Relaxed structures: GaAlSb2

In GaAlSb2, one Sb atom in 16 was replaced by Si, As or Se. All runs used one cell of 32 atoms, in which the atoms and the lattice relaxed.

GaAlSb2 (C222), relaxed in r2SCAN:
{"group": "C222", "cell": {"a": 3.171, "b": 7.683, "c": 7.711}, "sites": [["Al", "2b", 0, 0.5, 0], ["Ga", "2d", 0, 0, 0.5], ["Sb", "4k", 0.25, 0.25, 0.757]]}

GaAlSb2 (C222), relaxed in PBEsol:
{"group": "C222", "cell": {"a": 3.124, "b": 7.64, "c": 7.666}, "sites": [["Al", "2b", 0, 0.5, 0], ["Ga", "2d", 0, 0, 0.5], ["Sb", "4k", 0.25, 0.25, 0.7556]]}

GaAlSb2 (C222), relaxed in r2SCAN+D3(BJ)-ATM:
{"group": "C222", "cell": {"a": 3.147, "b": 7.644, "c": 7.667}, "sites": [["Al", "2b", 0, 0.5, 0], ["Ga", "2d", 0, 0, 0.5], ["Sb", "4k", 0.25, 0.25, 0.7563]]}

Si substituting for Sb in GaAlSb2 (C222), 1 in 16, relaxed in r2SCAN:
32
Lattice="-6.3038 -7.6234 0 -6.326 7.6409 0 6.3149 -0.0087 -7.6477" pbc="T T T"
Al -1.404 -0.015 -7.64
Al 2.977 3.829 -7.64
Sb -0.768 -5.786 -5.8
Sb -5.547 -1.92 -5.78
Sb -2.365 -1.905 -5.829
Sb 0.817 -1.889 -5.78
Sb 2.356 1.851 -5.771
Sb -3.963 1.977 -5.8
Sb -0.783 1.963 -5.771
Sb -2.376 5.727 -5.737
Ga -4.568 -3.811 -3.825
Ga -1.521 -3.794 -3.846
Ga -9.444 0.031 -3.805
Ga -3.21 -0.016 -3.846
Ga -0.163 0.001 -3.825
Ga -1.613 3.8 -3.805
Ga -6.042 0.149 -3.694
Ga -5.015 3.683 -3.694
Sb -5.517 -5.716 -1.895
Sb -7.078 -1.914 -1.924
Sb -8.52 1.884 -1.87
Sb -2.537 1.948 -1.87
Sb -3.978 5.745 -1.924
Sb -3.937 -1.937 -1.804
Sb -0.793 -1.872 -1.804
Si -5.528 1.916 -1.832
Al -4.842 0.104 -0.118
Al -6.215 3.727 -0.118
Al -6.331 -3.814 -0.002
Al -11.03 0.022 -0.002
Al -1.752 0.023 -0.009
Al -9.304 3.808 -0.009

Si substituting for Sb in GaAlSb2 (C222), 1 in 16, relaxed in PBEsol:
32
Lattice="-6.2002 -7.5929 0 -6.214 7.6036 0 6.2071 -0.0054 -7.6103" pbc="T T T"
Al -1.491 -0.009 -7.603
Al 3.04 3.807 -7.603
Sb -2.326 -1.898 -5.755
Sb -0.764 -5.749 -5.741
Sb -5.463 -1.894 -5.748
Sb 0.811 -1.901 -5.748
Sb 2.321 1.85 -5.749
Sb -0.772 1.948 -5.749
Sb -3.888 1.954 -5.741
Sb -2.333 5.701 -5.738
Ga -4.57 -3.795 -3.81
Ga -1.517 -3.779 -3.824
Ga -9.25 0.027 -3.791
Ga -3.135 -0.016 -3.824
Ga -0.082 0 -3.81
Ga -1.616 3.782 -3.791
Ga -5.985 0.145 -3.673
Ga -4.881 3.663 -3.673
Sb -5.426 -5.694 -1.866
Sb -6.975 -1.888 -1.92
Sb -8.388 1.91 -1.869
Sb -2.478 1.899 -1.869
Sb -3.891 5.697 -1.92
Sb -3.879 -1.9 -1.821
Sb -0.773 -1.895 -1.821
Si -5.433 1.904 -1.84
Al -4.804 0.103 -0.109
Al -6.062 3.706 -0.109
Al -6.269 -3.794 -0.002
Al -10.797 0.009 -0.002
Al -1.624 0.016 -0.014
Al -9.242 3.793 -0.014

As substituting for Sb in GaAlSb2 (C222), 1 in 16, relaxed in r2SCAN (doubtful: the cells may differ in a second way, such as a distortion that only some of them made, so their differences needn't come from the stated change):
32
Lattice="-6.3418 -7.6537 0 -6.3124 7.631 0 6.3271 0.0114 -7.6709" pbc="T T T"
Al -3.101 -3.822 -7.661
Al -0.212 -3.827 -7.661
Al -4.54 -0.002 -7.661
Al -1.652 -0.007 -7.661
Al 4.45 0.014 -7.664
Al -2.86 3.81 -7.664
Sb -5.551 -1.913 -5.884
Sb 0.798 -1.917 -5.884
Sb -0.812 -5.851 -5.8
Sb -0.786 1.889 -5.838
Sb 2.375 1.935 -5.838
Sb -3.94 2.021 -5.8
Sb -2.376 -1.915 -5.725
Sb -2.362 5.727 -5.692
Ga -4.793 -3.825 -3.829
Ga -1.442 -3.815 -3.841
Ga -3.311 -0.015 -3.841
Ga 0.04 -0.005 -3.829
Ga 2.934 0.008 -3.825
Ga -6.065 0.055 -3.771
Ga -5 3.747 -3.771
Ga -1.345 3.816 -3.825
Sb -8.636 1.88 -1.958
Sb -2.429 1.922 -1.958
Sb -7.115 -1.834 -1.894
Sb -3.95 5.635 -1.894
Sb -5.547 -5.742 -1.788
Sb -3.943 -1.975 -1.806
Sb -0.81 -1.854 -1.806
As -5.533 1.901 -1.817
Al -4.875 0.076 -0.095
Al -6.19 3.725 -0.095

As substituting for Sb in GaAlSb2 (C222), 1 in 16, relaxed in PBEsol:
32
Lattice="-6.2363 -7.6122 0 -6.2113 7.5929 0 6.2238 0.0096 -7.6289" pbc="T T T"
Al -3.041 -3.801 -7.616
Al -0.038 -3.798 -7.624
Al -4.636 -0.01 -7.624
Al -1.634 -0.008 -7.616
Sb -5.471 -1.934 -5.782
Sb 0.797 -1.874 -5.782
Sb -0.772 1.925 -5.811
Sb 2.335 1.878 -5.811
Sb -0.782 -5.752 -5.749
Sb -2.337 -1.904 -5.727
Sb -3.892 1.943 -5.749
Sb -2.325 5.698 -5.721
Ga -4.57 -3.807 -3.815
Ga -1.506 -3.791 -3.82
Ga -3.168 -0.018 -3.82
Ga -0.104 -0.002 -3.815
Ga 3.019 0.014 -3.801
Ga -1.457 3.79 -3.801
Ga -6.035 0.054 -3.747
Ga -4.85 3.73 -3.747
Sb -5.455 -5.71 -1.871
Sb -7.001 -1.865 -1.884
Sb -8.477 1.888 -1.9
Sb -2.408 1.897 -1.9
Sb -3.884 5.649 -1.884
Sb -3.897 -1.892 -1.81
Sb -0.777 -1.916 -1.81
As -5.443 1.892 -1.848
Al -4.86 0.083 -0.089
Al -6.025 3.701 -0.089
Al -1.65 0.005 -0.001
Al -9.235 3.78 -0.001

Se substituting for Sb in GaAlSb2 (C222), 1 in 16, relaxed in r2SCAN (doubtful: the cells may differ in a second way, such as a distortion that only some of them made, so their differences needn't come from the stated change):
32
Lattice="-6.5422 -7.6209 0 -6.4529 7.5522 0 6.4976 0.0344 -7.6475" pbc="T T T"
Al -0.146 -3.755 -7.626
Al -4.75 -0.064 -7.626
Al 4.658 0.021 -7.624
Al -3.011 3.781 -7.624
Sb -5.713 -2.034 -5.95
Sb 0.818 -1.785 -5.95
Sb -0.869 -5.793 -5.769
Sb -0.896 1.76 -5.796
Sb -4.026 1.974 -5.769
Sb 2.543 2.042 -5.796
Sb -2.403 5.677 -5.661
Sb -2.448 -1.91 -5.648
Ga -6.213 -0.09 -3.856
Ga -5.136 3.824 -3.856
Ga -5.024 -3.801 -3.815
Ga -1.422 -3.821 -3.786
Ga -3.473 0.002 -3.786
Ga 0.129 -0.018 -3.815
Ga 2.921 -0.02 -3.834
Ga -1.274 3.822 -3.834
Sb -9.096 1.877 -2.01
Sb -2.252 1.857 -2.01
Sb -7.355 -1.779 -1.854
Sb -3.994 5.512 -1.854
Sb -5.719 -5.72 -1.76
Sb -4.065 -1.98 -1.826
Sb -0.83 -1.839 -1.826
Se -5.674 1.867 -1.599
Al -4.689 0.147 -0.073
Al -6.659 3.586 -0.073
Al -9.438 -3.871 -0.026
Al -8.453 -0.017 -0.026

Se substituting for Sb in GaAlSb2 (C222), 1 in 16, relaxed in PBEsol:
32
Lattice="-6.2637 -7.6225 0 -6.216 7.5861 0 6.2398 0.0182 -7.6539" pbc="T T T"
Al -2.899 -3.817 -7.648
Al 0.019 -3.794 -7.642
Al -4.71 -0.022 -7.642
Al -1.792 0.001 -7.648
Al 4.501 0.019 -7.64
Al -2.929 3.788 -7.64
Sb -0.787 1.877 -5.864
Sb 2.359 1.929 -5.864
Sb -0.797 -5.76 -5.772
Sb -5.475 -1.972 -5.826
Sb 0.783 -1.844 -5.826
Sb -3.895 1.944 -5.772
Sb -2.346 -1.908 -5.71
Sb -2.322 5.696 -5.694
Ga -4.567 -3.804 -3.823
Ga -1.463 -3.8 -3.819
Ga -6.071 -0.038 -3.825
Ga -3.229 -0.016 -3.819
Ga -0.125 -0.011 -3.823
Ga 2.861 -0.003 -3.828
Ga -4.837 3.808 -3.825
Ga -1.289 3.81 -3.828
Sb -8.593 1.871 -1.955
Sb -2.314 1.9 -1.955
Sb -5.478 -5.719 -1.876
Sb -3.904 -1.901 -1.792
Sb -0.788 -1.915 -1.792
Sb -7.03 -1.833 -1.843
Se -5.454 1.885 -1.79
Sb -3.878 5.603 -1.843
Al -4.842 0.088 -0.071
Al -6.065 3.682 -0.071

Se substituting for Sb in GaAlSb2 (C222), 1 in 16, relaxed in r2SCAN+D3(BJ)-ATM (doubtful: the cells may differ in a second way, such as a distortion that only some of them made, so their differences needn't come from the stated change):
32
Lattice="-6.4407 -7.5982 0 -6.3636 7.5388 0 6.4021 0.0297 -7.6252" pbc="T T T"
Al -0.1 -3.748 -7.603
Al -4.721 -0.058 -7.603
Al 4.613 0.021 -7.606
Al -2.993 3.771 -7.606
Sb -5.628 -2.018 -5.912
Sb 0.807 -1.789 -5.912
Sb -0.852 1.766 -5.783
Sb 2.472 2.025 -5.783
Sb -0.839 -5.774 -5.748
Sb -3.982 1.967 -5.748
Sb -2.41 -1.903 -5.631
Sb -2.372 5.665 -5.649
Ga -4.941 -3.789 -3.801
Ga -1.4 -3.81 -3.785
Ga -6.137 -0.084 -3.84
Ga -3.421 0.003 -3.785
Ga 0.12 -0.018 -3.801
Ga 2.895 -0.017 -3.825
Ga -5.048 3.816 -3.84
Ga -1.276 3.808 -3.825
Sb -8.929 1.874 -2.004
Sb -2.256 1.859 -2.004
Sb -5.631 -5.702 -1.767
Sb -4.004 -1.966 -1.826
Sb -7.239 -1.778 -1.844
Sb -0.817 -1.841 -1.826
Sb -3.945 5.511 -1.844
Se -5.592 1.866 -1.624
Al -4.649 0.136 -0.074
Al -6.536 3.596 -0.074
Al -9.3 -3.853 -0.015
Al -8.325 -0.012 -0.015
